Relaxed structures: Ba2BiTaO6

Biaxial strain was applied to Ba2BiTaO6 in the (100) plane. Positive strain is tensile. Indices refer to the conventional cell of the ordered crystal (C2/m). The atoms and the rest of the lattice relaxed, so that the only stress is the imposed one.

Ba2BiTaO6 (C2/m), -0.5% biaxial strain in the (100) plane, relaxed in PBEsol (VASP):
{"group": "C2/m", "cell": {"a": 10.429, "b": 5.996, "c": 6.073, "beta": 124.94}, "sites": [["Ba", "4i", 0.2486, 0, 0.2427], ["Bi", "2c", 0, 0, 0.5], ["O", "4i", 0.2286, 0.5, 0.2946], ["O", "8j", 0.0369, 0.2666, 0.809], ["Ta", "2b", 0, 0.5, 0]]}

Ba2BiTaO6 (C2/m), -1% biaxial strain in the (100) plane, relaxed in PBEsol (VASP):
{"group": "C2/m", "cell": {"a": 10.425, "b": 5.966, "c": 6.042, "beta": 124.63}, "sites": [["Ba", "4i", 0.2484, 0, 0.2421], ["Bi", "2c", 0, 0, 0.5], ["O", "4i", 0.2282, 0.5, 0.2937], ["O", "8j", 0.0374, 0.2661, 0.8091], ["Ta", "2b", 0, 0.5, 0]]}

Ba2BiTaO6 (C2/m), -1.5% biaxial strain in the (100) plane, relaxed in PBEsol (VASP):
{"group": "C2/m", "cell": {"a": 10.423, "b": 5.935, "c": 6.012, "beta": 124.3}, "sites": [["Ba", "4i", 0.2483, 0, 0.2415], ["Bi", "2c", 0, 0, 0.5], ["O", "4i", 0.2278, 0.5, 0.2929], ["O", "8j", 0.0379, 0.2657, 0.8093], ["Ta", "2b", 0, 0.5, 0]]}

Ba2BiTaO6 (C2/m), -1.5% biaxial strain in the (100) plane, other dimensions held, relaxed in PBEsol (VASP):
{"group": "C2/m", "cell": {"a": 10.38, "b": 5.935, "c": 6.012, "beta": 124.84}, "sites": [["Ba", "4i", 0.249, 0, 0.2429], ["Bi", "2c", 0, 0, 0.5], ["O", "4i", 0.2289, 0.5, 0.2961], ["O", "8j", 0.038, 0.2659, 0.8094], ["Ta", "2b", 0, 0.5, 0]]}
